Relaxed structures: Mn2As2O7

Films of Mn2As2O7 with (110) faces were cut to different thicknesses. Each has the bulk's composition, and bare surfaces. The in-plane lattice was held at the bulk's, and all atoms relaxed.

Mn2As2O7 (C2/m), spin-polarized, not the ground state, relaxed in HSE06 (our DFT code):
{"group": "C2/m", "cell": {"a": 6.76, "b": 8.798, "c": 4.833, "beta": 102.92}, "sites": [["As", "4i", 0.2299, 0, 0.4041], ["Mn", "4g", 0, 0.3079, 0], ["O", "2c", 0, 0, 0.5], ["O", "4i", 0.105, 0.5, 0.2813], ["O", "8j", 0.2329, 0.1581, 0.2139]]}

Mn2As2O7 (C2/m), spin-polarized, not the ground state, relaxed in r2SCAN (our DFT code):
{"group": "C2/m", "cell": {"a": 6.762, "b": 8.739, "c": 4.82, "beta": 102.83}, "sites": [["As", "4i", 0.231, 0, 0.4052], ["Mn", "4g", 0, 0.3069, 0], ["O", "2c", 0, 0, 0.5], ["O", "4i", 0.1041, 0.5, 0.2779], ["O", "8j", 0.2344, 0.1599, 0.2138]]}

Mn2As2O7 (C2/m), spin-polarized, not the ground state, relaxed in r2SCAN+rVV10 (our DFT code):
{"group": "C2/m", "cell": {"a": 6.74, "b": 8.687, "c": 4.805, "beta": 102.58}, "sites": [["As", "4i", 0.2324, 0, 0.4063], ["Mn", "4g", 0, 0.3058, 0], ["O", "2c", 0, 0, 0.5], ["O", "4i", 0.1036, 0.5, 0.2763], ["O", "8j", 0.2359, 0.161, 0.215]]}

Mn2As2O7 (C2/m), spin-polarized, not the ground state, relaxed in LDA (CP2K):
{"group": "C2/m", "cell": {"a": 6.562, "b": 8.629, "c": 4.795, "beta": 102.18}, "sites": [["As", "4i", 0.2398, 0, 0.4028], ["Mn", "4g", 0, 0.3054, 0], ["O", "2c", 0, 0, 0.5], ["O", "4i", 0.0938, 0.5, 0.2729], ["O", "8j", 0.2376, 0.1646, 0.2106]]}

The (110) surface of Mn2As2O7 (C2/m), 5.2 Å film, spin-polarized, not the ground state, relaxed in HSE06 (our DFT code):
11
Lattice="4.8328 -0.011 0 -0.7442 5.4982 0 0 0 17.1934" pbc="T T F"
O 1.554 1.055 6.518
O 3.391 3.288 6.49
Mn -0.105 4.775 7.12
As 2.304 2.321 7.296
O 1.204 3.373 8.055
O 3.145 1.547 8.597
O -0.492 5.23 9.138
As 3.985 0.773 9.897
Mn 0.817 3.828 10.073
O -0.098 2.049 10.675
O 2.154 5.304 10.703

The (110) surface of Mn2As2O7 (C2/m), 5.2 Å film, spin-polarized, not the ground state, relaxed in PBEsol (our DFT code):
11
Lattice="4.835 0.0007 0 -0.7313 5.4442 0 0 0 17.1934" pbc="T T F"
O 1.531 1.025 6.509
O 3.405 3.3 6.481
Mn -0.115 4.739 7.137
As 2.302 2.31 7.28
O 1.182 3.369 8.055
O 3.15 1.54 8.597
O -0.449 5.153 9.138
As 3.998 0.769 9.913
Mn 0.848 3.784 10.057
O -0.067 2.053 10.685
O 2.163 5.224 10.713

The (110) surface of Mn2As2O7 (C2/m), 5.2 Å film, spin-polarized, not the ground state, relaxed in r2SCAN (our DFT code):
11
Lattice="4.8199 -0.0094 0 -0.7404 5.4752 0 0 0 17.1934" pbc="T T F"
O 1.535 1.043 6.515
O 3.385 3.283 6.483
Mn -0.116 4.759 7.12
As 2.293 2.313 7.291
O 1.189 3.368 8.057
O 3.137 1.541 8.597
O -0.476 5.199 9.136
As 3.981 0.769 9.902
Mn 0.829 3.808 10.073
O -0.081 2.049 10.679
O 2.148 5.275 10.71

The (110) surface of Mn2As2O7 (C2/m), 5.2 Å film, spin-polarized, not the ground state, relaxed in r2SCAN+rVV10 (our DFT code):
11
Lattice="4.8051 -0.0029 0 -0.7307 5.4489 0 0 0 17.1934" pbc="T T F"
O 1.531 1.036 6.512
O 3.38 3.272 6.479
Mn -0.118 4.74 7.119
As 2.287 2.305 7.289
O 1.185 3.356 8.057
O 3.129 1.538 8.597
O -0.463 5.172 9.136
As 3.971 0.772 9.905
Mn 0.84 3.789 10.074
O -0.077 2.044 10.682
O 2.148 5.254 10.715

The (110) surface of Mn2As2O7 (C2/m), 5.2 Å film, spin-polarized, not the ground state, relaxed in LDA (CP2K):
11
Lattice="4.7947 0.0149 0 -0.7091 5.3734 0 0 0 17.1934" pbc="T T F"
O 1.51 1.003 6.521
O 3.385 3.289 6.495
Mn -0.117 4.687 7.152
As 2.282 2.291 7.276
O 1.165 3.342 8.057
O 3.128 1.529 8.597
O -0.413 5.076 9.136
As 3.974 0.768 9.917
Mn 0.869 3.73 10.041
O -0.048 2.041 10.672
O 2.162 5.144 10.698

The (110) surface of Mn2As2O7 (C2/m), 10.4 Å film, spin-polarized, not the ground state, relaxed in HSE06 (our DFT code):
22
Lattice="4.8328 -0.011 0 -0.7442 5.4982 0 0 0 22.4166" pbc="T T F"
O 3.343 3.336 6.406
O 1.721 0.981 6.717
Mn -0.077 4.72 7.104
As 2.363 2.377 7.348
O 1.205 3.362 8.099
O 3.431 1.937 8.663
O 4.057 5.049 9.016
As 3.924 0.738 9.803
Mn 0.701 3.705 10.191
O 2.583 0.08 10.545
O 0.03 1.717 10.787
O 2.155 2.94 11.63
O -0.399 4.577 11.872
Mn 1.484 0.952 12.225
As 3.094 3.908 12.614
O 2.216 5.095 13.4
O 3.586 2.708 13.753
O 0.979 1.295 14.318
As -0.178 2.279 15.068
Mn 1.518 5.435 15.312
O 0.463 3.676 15.7
O 3.674 1.31 16.011

The (110) surface of Mn2As2O7 (C2/m), 10.4 Å film, spin-polarized, not the ground state, relaxed in PBEsol (our DFT code):
22
Lattice="4.835 0.0007 0 -0.7313 5.4442 0 0 0 22.4166" pbc="T T F"
O 3.39 3.362 6.431
O 1.744 0.96 6.76
Mn -0.059 4.699 7.145
As 2.392 2.384 7.375
O 1.214 3.378 8.136
O 3.496 1.987 8.704
O 4.096 4.985 9.04
As 3.935 0.739 9.844
Mn 0.704 3.668 10.189
O 2.561 0.074 10.566
O 0.044 1.719 10.848
O 2.153 2.899 11.568
O -0.364 4.544 11.85
Mn 1.493 0.95 12.228
As 3.097 3.88 12.572
O 2.205 5.078 13.377
O 3.536 2.632 13.713
O 0.983 1.24 14.28
As -0.195 2.233 15.041
Mn 1.525 5.363 15.272
O 0.453 3.658 15.657
O 3.642 1.257 15.985

The (110) surface of Mn2As2O7 (C2/m), 10.4 Å film, spin-polarized, not the ground state, relaxed in r2SCAN (our DFT code):
22
Lattice="4.8199 -0.0094 0 -0.7404 5.4752 0 0 0 22.4166" pbc="T T F"
O 3.358 3.353 6.414
O 1.743 0.979 6.749
Mn -0.069 4.727 7.116
As 2.376 2.394 7.366
O 1.208 3.378 8.115
O 3.46 1.982 8.688
O 4.048 5.027 9.024
As 3.911 0.745 9.818
Mn 0.691 3.689 10.186
O 2.552 0.088 10.539
O 0.027 1.713 10.824
O 2.153 2.926 11.592
O -0.371 4.551 11.878
Mn 1.49 0.949 12.23
As 3.09 3.884 12.598
O 2.212 5.077 13.392
O 3.54 2.646 13.728
O 0.973 1.26 14.302
As -0.196 2.245 15.051
Mn 1.509 5.386 15.301
O 0.438 3.659 15.668
O 3.643 1.276 16.002

The (110) surface of Mn2As2O7 (C2/m), 10.4 Å film, spin-polarized, not the ground state, relaxed in r2SCAN+rVV10 (our DFT code):
22
Lattice="4.8051 -0.0029 0 -0.7307 5.4489 0 0 0 22.4166" pbc="T T F"
O 3.363 3.352 6.421
O 1.763 0.974 6.767
Mn -0.06 4.719 7.123
As 2.386 2.395 7.378
O 1.212 3.372 8.122
O 3.468 1.999 8.704
O 4.043 5.009 9.032
As 3.899 0.751 9.831
Mn 0.689 3.671 10.182
O 2.534 0.094 10.537
O 0.024 1.707 10.847
O 2.156 2.913 11.57
O -0.354 4.526 11.879
Mn 1.491 0.949 12.235
As 3.086 3.866 12.585
O 2.212 5.057 13.384
O 3.517 2.618 13.712
O 0.968 1.247 14.294
As -0.206 2.225 15.038
Mn 1.509 5.35 15.293
O 0.417 3.645 15.65
O 3.622 1.264 15.996

The (110) surface of Mn2As2O7 (C2/m), 10.4 Å film, spin-polarized, not the ground state, relaxed in LDA (CP2K):
22
Lattice="4.7947 0.0149 0 -0.7091 5.3734 0 0 0 22.4166" pbc="T T F"
O 3.405 3.36 6.487
O 1.779 0.937 6.846
Mn -0.026 4.66 7.204
As 2.414 2.378 7.426
O 1.232 3.363 8.184
O 3.537 2.022 8.752
O 4.088 4.921 9.079
As 3.907 0.743 9.886
Mn 0.698 3.618 10.193
O 2.517 0.08 10.568
O 0.044 1.703 10.901
O 2.148 2.863 11.516
O -0.325 4.486 11.848
Mn 1.494 0.948 12.223
As 3.08 3.838 12.531
O 2.19 5.033 13.337
O 3.45 2.559 13.665
O 0.96 1.203 14.233
As -0.222 2.188 14.99
Mn 1.51 5.279 15.213
O 0.414 3.629 15.57
O 3.582 1.221 15.929

The (110) surface of Mn2As2O7 (C2/m), 15.7 Å film, spin-polarized, not the ground state, relaxed in HSE06 (our DFT code):
33
Lattice="4.8328 -0.011 0 -0.7442 5.4982 0 0 0 27.6398" pbc="T T F"
O 3.329 3.352 6.39
O 1.715 1.003 6.687
Mn -0.094 4.748 7.062
As 2.34 2.4 7.331
O 1.172 3.384 8.068
O 3.362 1.98 8.688
O 4.038 5.1 8.956
As 3.908 0.759 9.783
Mn 0.684 3.72 10.163
O 2.574 0.077 10.525
O 0.016 1.758 10.751
O 2.13 2.931 11.748
O -0.503 4.667 11.723
Mn 1.445 0.938 12.203
As 3.07 4.009 12.605
O 2.146 5.149 13.404
O 3.873 3.099 13.82
O 0.767 1.06 14.236
As -0.157 2.2 15.035
Mn 1.468 5.271 15.437
O 3.416 1.542 15.917
O 0.783 3.278 15.892
O 2.897 4.451 16.889
O 1.083 0.633 17.115
Mn 2.229 2.489 17.477
As 3.838 5.439 17.856
O 3.708 1.098 18.684
O -0.449 4.229 18.952
O 1.741 2.825 19.572
As 0.573 3.809 20.309
Mn 3.007 1.461 20.578
O 1.198 5.206 20.953
O 4.417 2.846 21.25

The (110) surface of Mn2As2O7 (C2/m), 15.7 Å film, spin-polarized, not the ground state, relaxed in PBEsol (our DFT code):
33
Lattice="4.835 0.0007 0 -0.7313 5.4442 0 0 0 27.6398" pbc="T T F"
O 3.372 3.355 6.44
O 1.739 0.963 6.749
Mn -0.081 4.712 7.116
As 2.364 2.39 7.383
O 1.168 3.383 8.121
O 3.393 2.027 8.776
O 4.075 5.042 8.986
As 3.923 0.751 9.851
Mn 0.695 3.677 10.182
O 2.557 0.057 10.577
O 0.034 1.762 10.831
O 2.122 2.887 11.734
O -0.479 4.643 11.703
Mn 1.45 0.936 12.228
As 3.071 3.99 12.59
O 2.14 5.145 13.408
O 3.882 3.079 13.82
O 0.79 1.012 14.232
As -0.142 2.167 15.05
Mn 1.479 5.221 15.412
O 3.408 1.514 15.937
O 0.808 3.27 15.906
O 2.895 4.395 16.809
O 1.104 0.656 17.062
Mn 2.234 2.48 17.458
As 3.841 5.407 17.789
O 3.689 1.116 18.653
O -0.464 4.13 18.864
O 1.761 2.774 19.518
As 0.566 3.767 20.257
Mn 3.01 1.445 20.524
O 1.19 5.194 20.89
O 4.392 2.803 21.2

The (110) surface of Mn2As2O7 (C2/m), 15.7 Å film, spin-polarized, not the ground state, relaxed in r2SCAN (our DFT code):
33
Lattice="4.8199 -0.0094 0 -0.7404 5.4752 0 0 0 27.6398" pbc="T T F"
O 3.335 3.378 6.404
O 1.733 1.01 6.722
Mn -0.095 4.767 7.074
As 2.344 2.428 7.353
O 1.16 3.409 8.084
O 3.368 2.045 8.728
O 4.025 5.102 8.961
As 3.892 0.783 9.803
Mn 0.679 3.718 10.164
O 2.545 0.094 10.53
O 0.013 1.773 10.79
O 2.121 2.925 11.737
O -0.487 4.661 11.719
Mn 1.444 0.948 12.215
As 3.065 4.003 12.6
O 2.14 5.151 13.402
O 3.864 3.087 13.82
O 0.767 1.033 14.238
As -0.158 2.181 15.04
Mn 1.463 5.236 15.424
O 3.394 1.523 15.92
O 0.786 3.259 15.903
O 2.894 4.411 16.85
O 1.102 0.615 17.11
Mn 2.228 2.466 17.476
As 3.835 5.392 17.836
O 3.702 1.073 18.679
O -0.461 4.139 18.912
O 1.747 2.775 19.556
As 0.563 3.757 20.287
Mn 3.002 1.417 20.566
O 1.174 5.174 20.918
O 4.392 2.796 21.236

The (110) surface of Mn2As2O7 (C2/m), 15.7 Å film, spin-polarized, not the ground state, relaxed in r2SCAN+rVV10 (our DFT code):
33
Lattice="4.8051 -0.0029 0 -0.7307 5.4489 0 0 0 27.6398" pbc="T T F"
O 3.329 3.38 6.421
O 1.754 1.004 6.75
Mn -0.095 4.763 7.086
As 2.344 2.432 7.377
O 1.147 3.403 8.097
O 3.355 2.076 8.767
O 4.016 5.1 8.972
As 3.877 0.799 9.826
Mn 0.683 3.706 10.169
O 2.528 0.104 10.54
O 0.007 1.778 10.821
O 2.118 2.918 11.735
O -0.475 4.646 11.719
Mn 1.44 0.954 12.227
As 3.064 3.994 12.597
O 2.144 5.144 13.4
O 3.856 3.078 13.82
O 0.763 1.015 14.24
As -0.158 2.166 15.042
Mn 1.467 5.205 15.413
O 3.381 1.514 15.921
O 0.789 3.241 15.905
O 2.9 4.382 16.819
O 1.109 0.607 17.1
Mn 2.224 2.453 17.471
As 3.835 5.358 17.814
O 3.696 1.057 18.668
O -0.448 4.084 18.873
O 1.759 2.757 19.543
As 0.563 3.728 20.263
Mn 3.002 1.397 20.554
O 1.153 5.155 20.89
O 4.383 2.776 21.219

The (110) surface of Mn2As2O7 (C2/m), 15.7 Å film, spin-polarized, not the ground state, relaxed in LDA (CP2K):
33
Lattice="4.7947 0.0149 0 -0.7091 5.3734 0 0 0 27.6398" pbc="T T F"
O 3.392 3.347 6.532
O 1.789 0.933 6.863
Mn -0.044 4.671 7.2
As 2.389 2.378 7.47
O 1.178 3.358 8.193
O 3.409 2.074 8.884
O 4.081 4.992 9.049
As 3.909 0.758 9.932
Mn 0.706 3.635 10.218
O 2.531 0.062 10.626
O 0.047 1.761 10.914
O 2.116 2.858 11.733
O -0.444 4.605 11.713
Mn 1.45 0.943 12.26
As 3.06 3.963 12.584
O 2.135 5.114 13.408
O 3.859 3.051 13.82
O 0.788 0.974 14.232
As -0.137 2.125 15.056
Mn 1.474 5.145 15.38
O 3.367 1.483 15.927
O 0.807 3.23 15.907
O 2.876 4.327 16.726
O 1.101 0.653 17.013
Mn 2.217 2.453 17.422
As 3.809 5.345 17.707
O 3.637 1.111 18.59
O -0.486 4.014 18.756
O 1.745 2.73 19.447
As 0.535 3.71 20.17
Mn 2.967 1.417 20.44
O 1.134 5.155 20.777
O 4.326 2.756 21.108
